Relaxed structures: PtS

Biaxial strain was applied to PtS in the (100) plane. Positive strain is tensile. The atoms and the rest of the lattice relaxed, so that the only stress is the imposed one.

PtS (P42/mmc), relaxed in rev-vdW-DF2 (CP2K):
{"group": "P4_2/mmc", "cell": {"a": 3.488, "c": 6.195}, "sites": [["Pt", "2c", 0, 0.5, 0], ["S", "2e", 0, 0, 0.25]]}

PtS (P42/mmc), -3% biaxial strain in the (100) plane, relaxed in PBEsol (VASP):
{"group": "Pmmm", "cell": {"a": 3.37, "b": 3.578, "c": 5.886}, "sites": [["Pt", "1b", 0.5, 0, 0], ["Pt", "1g", 0, 0.5, 0.5], ["S", "2q", 0, 0, 0.2566]]}

PtS (P42/mmc), -3% biaxial strain in the (100) plane, relaxed in rev-vdW-DF2 (CP2K):
{"group": "Pmmm", "cell": {"a": 3.384, "b": 3.587, "c": 6.009}, "sites": [["Pt", "1b", 0.5, 0, 0], ["Pt", "1g", 0, 0.5, 0.5], ["S", "2q", 0, 0, 0.2561]]}

PtS (P42/mmc), -1.5% biaxial strain in the (100) plane, relaxed in PBEsol (VASP):
{"group": "Pmmm", "cell": {"a": 3.422, "b": 3.525, "c": 5.977}, "sites": [["Pt", "1b", 0.5, 0, 0], ["Pt", "1g", 0, 0.5, 0.5], ["S", "2q", 0, 0, 0.2532]]}

PtS (P42/mmc), -1.5% biaxial strain in the (100) plane, relaxed in rev-vdW-DF2 (CP2K):
{"group": "Pmmm", "cell": {"a": 3.436, "b": 3.537, "c": 6.102}, "sites": [["Pt", "1b", 0.5, 0, 0], ["Pt", "1g", 0, 0.5, 0.5], ["S", "2q", 0, 0, 0.2529]]}

PtS (P42/mmc), +1.5% biaxial strain in the (100) plane, relaxed in PBEsol (VASP):
{"group": "Pmmm", "cell": {"a": 3.424, "b": 3.526, "c": 6.159}, "sites": [["Pt", "1d", 0.5, 0, 0.5], ["Pt", "1e", 0, 0.5, 0], ["S", "2q", 0, 0, 0.2471]]}

PtS (P42/mmc), +3% biaxial strain in the (100) plane, relaxed in PBEsol (VASP):
{"group": "Pmmm", "cell": {"a": 3.375, "b": 3.578, "c": 6.25}, "sites": [["Pt", "1d", 0.5, 0, 0.5], ["Pt", "1e", 0, 0.5, 0], ["S", "2q", 0, 0, 0.2444]]}

PtS (P42/mmc), +3% biaxial strain in the (100) plane, relaxed in LDA (GPAW):
{"group": "Pmmm", "cell": {"a": 3.34, "b": 3.542, "c": 6.224}, "sites": [["Pt", "1d", 0.5, 0, 0.5], ["Pt", "1e", 0, 0.5, 0], ["S", "2q", 0, 0, 0.2443]]}

PtS (P42/mmc), +3% biaxial strain in the (100) plane, relaxed in r2SCAN (VASP):
{"group": "Pmmm", "cell": {"a": 3.41, "b": 3.601, "c": 6.295}, "sites": [["Pt", "1d", 0.5, 0, 0.5], ["Pt", "1e", 0, 0.5, 0], ["S", "2q", 0, 0, 0.2452]]}

PtS (P42/mmc), +3% biaxial strain in the (100) plane, relaxed in rev-vdW-DF2 (CP2K):
{"group": "Pmmm", "cell": {"a": 3.393, "b": 3.593, "c": 6.381}, "sites": [["Pt", "1d", 0.5, 0, 0.5], ["Pt", "1e", 0, 0.5, 0], ["S", "2q", 0, 0, 0.245]]}

PtS (P42/mmc), +3% biaxial strain in the (100) plane, other dimensions held, relaxed in PBEsol (VASP):
{"group": "Pmmm", "cell": {"a": 3.474, "b": 3.578, "c": 6.25}, "sites": [["Pt", "1d", 0.5, 0, 0.5], ["Pt", "1e", 0, 0.5, 0], ["S", "2q", 0, 0, 0.2473]]}

PtS (P42/mmc), +3% biaxial strain in the (100) plane, other dimensions held, relaxed in rev-vdW-DF2 (CP2K):
{"group": "Pmmm", "cell": {"a": 3.488, "b": 3.593, "c": 6.381}, "sites": [["Pt", "1d", 0.5, 0, 0.5], ["Pt", "1e", 0, 0.5, 0], ["S", "2q", 0, 0, 0.2476]]}
